Monoclinic Hf2Zr2RuRh3 from first principles

This crystal was built from ZrRh (Cmcm) by replacing 25% of the Rh by Ru in an ordered pattern, then making a 2 + 2 superlattice of Zr and Hf (100) planes (on the ordered crystal's own axes).

We optimised the atoms and lattice with plane-wave r2SCAN, keeping the symmetry. We then ran the hybrid HSE06 on the result. For comparison we relaxed it with PBEsol.

Computing times, on virtual CPUs of a shared AMD EPYC server
Method | k-points | One run
r2SCAN | 9×4×9 | 2.8 min on 4 CPUs
PBEsol | 9×4×9 | 3 min on 2 CPUs
HSE06 | 9×4×9 | 3.4 min on 16 CPUs
One run is the wall time to compute the 16-atom cell from scratch, at fixed geometry with those k-points, plus any analysis of its bands, orbitals and charges, which differs between methods.

HSE06 tends to make a metal's bands too wide and its moments too large, so a GGA is often nearer to measurement. The density of states is a broadened average over interpolated bands, and can be 20% or more from the value at the Fermi level itself.

Formation energy (eV/atom): r2SCAN gives −0.865, PBEsol gives −0.781
Volume per atom (Å³): r2SCAN gives 17.66, PBEsol gives 17.30
Density of states within 0.4 eV of E_F (states/eV per atom): r2SCAN gives 0.43, HSE06 gives 0.33, PBEsol gives 0.49

It has no band gap in r2SCAN, and the states at the Fermi level are mainly Zr d, Hf d and Rh d. It has none in HSE06 either.

At 0 K, the machine-learned potential PET-OMat-S finds no imaginary vibration in a supercell of 64 atoms.

The crystal is monoclinic, Cm (No. 8), with a = 19.599 Å, b = 3.248 Å, c = 8.880 Å, β = 90.0°. Its sites are Hf 2a (0.9411, 0, 0.874), 2a (0.0604, 0, 0.626), 2a (0.1918, 0, 0.873), 2a (0.8063, 0, 0.627); Zr 2a (0.9405, 0, 0.375), 2a (0.0612, 0, 0.124), 2a (0.1922, 0, 0.377), 2a (0.8059, 0, 0.123); Ru 2a (0.5581, 0, 0.874), 2a (0.5583, 0, 0.376); Rh 2a (0.4411, 0, 0.626), 2a (0.4407, 0, 0.124), 2a (0.3316, 0, 0.873), 2a (0.3307, 0, 0.377), 2a (0.6695, 0, 0.627), 2a (0.6706, 0, 0.123).